Relaxed structures: In7GaAs6Sb2

In In7GaAs6Sb2, one In atom in 14 (site 6 of 7) was replaced by Sn, Hg or Pb. All runs used one cell of 32 atoms, in which the atoms and the lattice relaxed.

In7GaAs6Sb2 (Pm), relaxed in r2SCAN:
{"group": "Pm", "cell": {"a": 10.681, "b": 4.357, "c": 10.698, "beta": 109.46}, "sites": [["As", "1a", 0.2442, 0, 0.7464], ["As", "1a", 0.5138, 0, 0.5022], ["As", "1b", 0.1429, 0.5, 0.3876], ["As", "1b", 0.3763, 0.5, 0.1248], ["As", "1b", 0.6121, 0.5, 0.8675], ["As", "1b", 0.8601, 0.5, 0.6124], ["Ga", "1a", 0.7475, 0, 0.5084], ["In", "1a", 0.0187, 0, 0.267], ["In", "1a", 0.2581, 0, 0.9977], ["In", "1a", 0.4912, 0, 0.7424], ["In", "1b", 0.1169, 0.5, 0.6266], ["In", "1b", 0.3892, 0.5, 0.378], ["In", "1b", 0.6202, 0.5, 0.1175], ["In", "1b", 0.8565, 0.5, 0.8587], ["Sb", "1a", 0.7553, 0, 0.2642], ["Sb", "1a", 0.9969, 0, 0.9986]]}

In7GaAs6Sb2 (Pm), relaxed in HSE06:
{"group": "Pm", "cell": {"a": 10.647, "b": 4.363, "c": 10.671, "beta": 109.46}, "sites": [["As", "1a", 0.2442, 0, 0.7465], ["As", "1a", 0.513, 0, 0.5019], ["As", "1b", 0.142, 0.5, 0.3868], ["As", "1b", 0.376, 0.5, 0.1244], ["As", "1b", 0.6122, 0.5, 0.8674], ["As", "1b", 0.8604, 0.5, 0.6128], ["Ga", "1a", 0.7478, 0, 0.5077], ["In", "1a", 0.0182, 0, 0.2665], ["In", "1a", 0.2579, 0, 0.9983], ["In", "1a", 0.492, 0, 0.7432], ["In", "1b", 0.1176, 0.5, 0.6268], ["In", "1b", 0.389, 0.5, 0.3779], ["In", "1b", 0.6211, 0.5, 0.1184], ["In", "1b", 0.8578, 0.5, 0.8602], ["Sb", "1a", 0.7546, 0, 0.2628], ["Sb", "1a", 0.9963, 0, 0.9983]]}

Sn substituting for In (site 6 of 7) in In7GaAs6Sb2 (Pm), 1 in 14, relaxed in r2SCAN:
32
Lattice="0 -8.8162 0 10.6678 0 0.0106 -3.5459 4.4081 10.0564" pbc="T T T"
Sb -0.006 -4.406 0.042
Sb -0.006 -0.002 0.042
In 0.973 -6.612 1.436
As 3.625 -6.612 1.424
In 0.99 -2.204 1.423
As 3.656 -2.204 1.423
Ga 4.338 -4.435 2.514
Sb 6.982 -4.413 2.501
Ga 4.338 0.027 2.514
Sb 6.982 0.004 2.501
In 8.062 -6.612 3.833
In 8.075 -2.204 3.813
As 0.045 -6.612 3.916
As 0.06 -2.204 3.903
As 3.609 -4.403 4.891
As 3.609 -0.005 4.891
In 0.964 -4.41 5.087
In 0.964 0.002 5.087
In 4.486 -2.204 6.132
In 4.454 2.204 6.124
As 7.152 -2.204 6.285
As 7.121 2.204 6.3
In -2.627 -4.411 7.464
In -2.627 0.003 7.464
As 0.034 -4.375 7.593
As 0.034 -0.033 7.593
As 3.508 -2.204 8.625
As 3.491 2.204 8.652
In 0.871 -2.204 8.92
Sn 0.827 2.204 8.855
In 4.316 -4.388 9.9
In 4.316 -0.02 9.9

Sn substituting for In (site 6 of 7) in In7GaAs6Sb2 (Pm), 1 in 14, relaxed in PBEsol:
32
Lattice="0 -8.7854 0 10.6158 0 0.0064 -3.5326 4.3927 10.0127" pbc="T T T"
Sb -0.009 -4.39 0.045
Sb -0.009 -0.002 0.045
In 0.963 -6.589 1.431
As 3.605 -6.589 1.416
In 0.985 -2.196 1.417
As 3.641 -2.196 1.416
Ga 4.317 -4.419 2.495
Sb 6.95 -4.397 2.486
Ga 4.317 0.027 2.495
Sb 6.95 0.004 2.486
In 8.019 -6.589 3.814
In 8.037 -2.196 3.791
As 0.042 -6.589 3.902
As 0.061 -2.196 3.89
As 3.59 -4.385 4.864
As 3.59 -0.008 4.864
In 0.957 -4.396 5.068
In 0.957 0.004 5.068
In 4.466 -2.196 6.098
In 4.425 2.196 6.089
As 7.12 -2.196 6.256
As 7.08 2.196 6.271
In -2.619 -4.399 7.435
In -2.619 0.006 7.435
As 0.031 -4.359 7.562
As 0.031 -0.034 7.562
As 3.489 -2.196 8.58
As 3.477 2.196 8.608
Sn 0.82 2.196 8.816
In 0.864 -2.196 8.883
In 4.287 -4.372 9.851
In 4.287 -0.021 9.851

Sn substituting for In (site 6 of 7) in In7GaAs6Sb2 (Pm), 1 in 14, relaxed in HSE06:
32
Lattice="0 -8.7694 0 10.7048 0 0.0073 -3.5614 4.3847 10.0871" pbc="T T T"
Sb -0.001 -4.383 0.032
Sb -0.001 -0.001 0.032
In 0.982 -6.577 1.434
As 3.636 -6.577 1.413
In 0.981 -2.192 1.432
As 3.648 -2.192 1.421
Ga 4.359 -4.407 2.539
Sb 7.009 -4.386 2.499
Ga 4.359 0.022 2.539
Sb 7.009 0.001 2.499
In 8.09 -6.577 3.838
In 8.094 -2.192 3.835
As 0.039 -6.577 3.907
As 0.044 -2.192 3.911
As 3.609 -4.381 4.916
As 3.609 -0.004 4.916
In 0.958 -4.389 5.098
In 0.958 0.004 5.098
In 4.493 -2.192 6.167
In 4.48 2.192 6.153
As 7.162 -2.192 6.301
As 7.151 2.192 6.303
In -2.636 -4.389 7.486
In -2.636 0.004 7.486
As 0.026 -4.361 7.607
As 0.026 -0.024 7.607
As 3.517 -2.192 8.66
As 3.513 2.192 8.674
In 0.877 -2.192 8.936
Sn 0.846 2.192 8.887
In 4.343 -4.367 9.935
In 4.343 -0.017 9.935

Hg substituting for In (site 6 of 7) in In7GaAs6Sb2 (Pm), 1 in 14, relaxed in r2SCAN:
32
Lattice="0 -8.616 0 10.721 0 0.0325 -3.543 4.308 10.1113" pbc="T T T"
Sb 0.014 -8.614 0.002
Sb 0.014 -4.31 0.002
As 3.68 -6.462 1.412
In 1.043 -6.462 1.468
In 1.034 -2.154 1.476
As 3.657 -2.154 1.452
Sb 7.009 -4.31 2.472
Sb 7.009 0.002 2.472
Ga 4.36 -4.296 2.591
Ga 4.36 -0.012 2.591
As 0.052 -6.462 3.91
In 8.133 -6.462 3.878
As 0.028 -2.154 3.908
In 8.111 -2.154 3.888
As 3.606 -4.326 4.944
As 3.606 0.018 4.944
In 0.953 -4.3 5.176
In 0.953 -0.008 5.176
In 4.472 -2.154 6.204
In 4.517 2.154 6.243
As 7.135 -2.154 6.323
As 7.183 2.154 6.324
In -2.562 -4.295 7.478
In -2.562 -0.013 7.478
As 0.048 -4.33 7.643
As 0.048 0.022 7.643
As 3.521 -2.154 8.694
As 3.498 2.154 8.677
In 0.856 -2.154 8.9
Hg 0.84 2.154 9.02
In 4.394 -4.334 9.923
In 4.394 0.026 9.923

Hg substituting for In (site 6 of 7) in In7GaAs6Sb2 (Pm), 1 in 14, relaxed in PBEsol:
32
Lattice="0 -8.5845 0 10.6744 0 0.0286 -3.5312 4.2923 10.0786" pbc="T T T"
Sb 0.016 -8.583 0
Sb 0.016 -4.294 0
As 3.667 -6.438 1.401
As 3.648 -2.146 1.428
In 1.037 -6.438 1.465
In 1.029 -2.146 1.472
Sb 6.976 -4.295 2.459
Sb 6.976 0.003 2.459
Ga 4.333 -4.281 2.575
Ga 4.333 -0.012 2.575
As 0.051 -6.438 3.899
In 8.095 -6.438 3.864
As 0.027 -2.146 3.896
In 8.073 -2.146 3.87
As 3.587 -4.31 4.926
As 3.587 0.017 4.926
In 0.946 -4.283 5.163
In 0.946 -0.009 5.163
In 4.45 -2.146 6.183
In 4.494 2.146 6.22
As 7.103 -2.146 6.299
As 7.148 2.146 6.304
In -2.552 -4.278 7.454
In -2.552 -0.014 7.454
As 0.053 -4.326 7.627
As 0.053 0.033 7.627
As 3.472 2.146 8.648
As 3.502 -2.146 8.663
In 0.846 -2.146 8.869
Hg 0.84 2.146 8.988
In 4.371 -4.317 9.891
In 4.371 0.024 9.891

Hg substituting for In (site 6 of 7) in In7GaAs6Sb2 (Pm), 1 in 14, relaxed in HSE06:
32
Lattice="0 -8.6327 0 10.6996 0 0.0269 -3.5413 4.3164 10.1194" pbc="T T T"
Sb 0.018 -8.628 0.003
Sb 0.018 -4.321 0.003
As 3.668 -6.475 1.406
As 3.65 -2.158 1.432
In 1.025 -6.475 1.47
In 1.019 -2.158 1.467
Sb 7 -4.318 2.473
Sb 7 0.002 2.473
Ga 4.341 -4.301 2.588
Ga 4.341 -0.015 2.588
As 0.051 -6.475 3.916
In 8.107 -6.475 3.875
As 0.03 -2.158 3.903
In 8.088 -2.158 3.881
As 3.597 -4.332 4.952
As 3.597 0.016 4.952
In 0.942 -4.305 5.178
In 0.942 -0.011 5.178
In 4.464 -2.158 6.21
In 4.504 2.158 6.244
As 7.129 -2.158 6.323
As 7.172 2.158 6.327
In -2.565 -4.303 7.489
In -2.565 -0.013 7.489
As 0.052 -4.337 7.65
As 0.052 0.02 7.65
As 3.516 -2.158 8.701
As 3.507 2.158 8.686
In 0.845 -2.158 8.903
Hg 0.841 2.158 9.006
In 4.375 -4.337 9.937
In 4.375 0.021 9.937

Pb substituting for In (site 6 of 7) in In7GaAs6Sb2 (Pm), 1 in 14, relaxed in r2SCAN:
32
Lattice="0 -8.7617 0 10.7174 0 -0.0014 -3.5738 4.3808 10.1386" pbc="T T T"
Sb 0.034 -8.751 0.018
Sb 0.034 -4.392 0.018
As 3.659 -6.571 1.438
In 0.973 -2.19 1.441
In 1.007 -6.571 1.453
As 3.615 -2.19 1.573
Sb 7.016 -4.381 2.482
Sb 7.016 0 2.482
Ga 4.373 -4.397 2.607
Ga 4.373 0.017 2.607
In 8.099 -6.571 3.837
In 8.078 -2.19 3.849
As 0.035 -6.571 3.922
As 0.012 -2.19 3.895
As 3.595 -4.4 4.956
As 3.595 0.019 4.956
In 0.938 -4.367 5.107
In 0.938 -0.014 5.107
In 4.449 -2.19 6.191
In 4.515 2.19 6.209
As 7.108 -2.19 6.302
As 7.182 2.19 6.312
In 8.067 -4.358 7.497
In 8.067 -0.023 7.497
As -0.011 -4.268 7.584
As -0.011 -0.113 7.584
As 3.512 -2.19 8.701
As 3.599 2.19 8.706
In 0.865 -2.19 8.984
Pb 0.811 2.19 8.951
In 4.376 -4.365 9.966
In 4.376 -0.016 9.966

Pb substituting for In (site 6 of 7) in In7GaAs6Sb2 (Pm), 1 in 14, relaxed in PBEsol:
32
Lattice="0 -8.7652 0 10.6519 0 0.006 -3.545 4.3826 10.0648" pbc="T T T"
Sb 0.022 -4.392 0.028
Sb 0.022 0.01 0.028
In 0.989 -6.574 1.446
As 3.631 -6.574 1.435
In 0.976 -2.191 1.421
As 3.619 -2.191 1.524
Sb 6.976 -4.385 2.483
Sb 6.976 0.002 2.483
Ga 4.34 -4.404 2.561
Ga 4.34 0.022 2.561
In 8.047 -6.574 3.82
In 8.044 -2.191 3.816
As 0.036 -6.574 3.91
As 0.032 -2.191 3.877
As 3.587 -4.393 4.917
As 3.587 0.011 4.917
In 0.945 -4.372 5.073
In 0.945 -0.011 5.073
In 4.44 -2.191 6.139
In 4.474 2.191 6.153
As 7.088 -2.191 6.266
As 7.131 2.191 6.286
In 8.016 -4.365 7.457
As 0.001 -4.271 7.547
As 0.001 -0.112 7.547
In 8.016 -0.018 7.457
As 3.501 -2.191 8.637
As 3.572 2.191 8.656
In 0.87 -2.191 8.937
Pb 0.808 2.191 8.869
In 4.34 -4.361 9.902
In 4.34 -0.021 9.902

Pb substituting for In (site 6 of 7) in In7GaAs6Sb2 (Pm), 1 in 14, relaxed in HSE06:
32
Lattice="0 -8.7525 0 10.7263 0 0.0029 -3.5727 4.3762 10.1363" pbc="T T T"
Sb 0.033 -8.742 0.017
Sb 0.033 -4.387 0.017
In 1.011 -6.564 1.446
As 3.662 -6.564 1.432
In 0.973 -2.188 1.437
As 3.618 -2.188 1.55
Sb 7.026 -4.376 2.49
Sb 7.026 0 2.49
Ga 4.375 -4.391 2.607
Ga 4.375 0.015 2.607
In 8.11 -6.564 3.838
As 0.038 -6.564 3.913
As 0.012 -2.188 3.894
In 8.086 -2.188 3.854
As 3.598 -4.393 4.965
As 3.598 0.017 4.965
In 0.939 -4.362 5.105
In 0.939 -0.014 5.105
In 4.455 -2.188 6.203
In 4.521 2.188 6.214
As 7.114 -2.188 6.305
As 7.191 2.188 6.311
In 8.074 -4.354 7.501
In 8.074 -0.022 7.501
As -0.008 -4.267 7.584
As -0.008 -0.11 7.584
As 3.522 -2.188 8.714
As 3.601 2.188 8.713
Pb 0.818 2.188 8.939
In 0.873 -2.188 8.976
In 4.388 -4.364 9.976
In 4.388 -0.012 9.976
